Trigonal V2CuC from first principles

V2CuC was derived from V2RhC (R3m) by replacing Rh by Cu.

The geometry is from r2SCAN (500 eV cutoff) under symmetry constraints. Values from the hybrid HSE06 follow a separate relaxation.

Computing times, on virtual CPUs of a shared Intel Xeon server
Method | k-points | One run
r2SCAN | 15×15×15 | 2.8 min on 1 CPU
r2SCAN+SOC | 15×15×15 | 2.9 min on 2 CPUs
HSE06 | 12×12×12 | 56 s on 8 CPUs
One run is the wall time to compute the 4-atom cell from scratch, at fixed geometry with those k-points, plus any analysis of its bands, orbitals and charges, which differs between methods.

The formation energy's elemental references include diamond-cubic C. The plasma energy is the unscreened one, from the bands' slopes on the Fermi surface, which was sampled on a fine grid of its own, and not on the k-mesh. It is not the plasmon's energy, which is shifted by transitions between bands. Among metals that have been measured, Drude fits to optical data mostly come within 10% of such values for simple and noble metals. They are up to about 40% lower for transition metals and their compounds, and lower still for strongly correlated ones. The mean over directions is a root mean square. The resistivity is only the part that phonons cause in a perfect, ordered crystal, by the Boltzmann equation with harmonic phonons and no thermal expansion. In tests, half of 74 compounds measured 1.1 to 2 times r2SCAN's value, or 1.2 to 2.1 times PBEsol's, in part from their defects. A quarter measured more, carbides often several times as much, and a few about a third less than was computed. With a mean free path under about 3 nm a real metal's resistivity begins to saturate. That is left out, and may be why PBEsol puts titanium's and vanadium's about 25% high. Vanadium's is 60% high in r2SCAN, which makes its coupling too strong. The mean over directions is the inverse of the mean conductivity, and is near a polycrystal's value. HSE06 tends to make a metal's bands too wide and its moments too large, so a GGA is often nearer to measurement.

The crystal is trigonal (R3m). Its primitive cell in fractional coordinates:
a, b, c = 2.854, 2.854, 6.644 Å; α, β, γ = 102.4°, 90°, 120°
C 0.6085 0.2171 0.8256
V 0.9994 0.9988 0.9982
V 0.2173 0.4346 0.652
Cu 0.4409 0.8817 0.3226

Property | Method and value
Formation energy (eV/atom) | r2SCAN gives −0.271, HSE06 gives −0.278
Volume per atom (Å³) | r2SCAN gives 11.35, HSE06 gives 11.34
Resistivity from phonons at 300 K (mean over directions), in μΩ cm | r2SCAN gives 62.5
Drude plasma energy (mean over directions), in eV | r2SCAN gives 4.02

It has no band gap in r2SCAN, and the states at the Fermi level are mainly V d. It has none in HSE06 either. PBEsol in a DFT program disagrees on the resistivity from phonons at 300 K (mean over directions), giving 45.5 μΩ cm.

At 0 K, r2SCAN finds no imaginary vibration in a supercell of 500 atoms.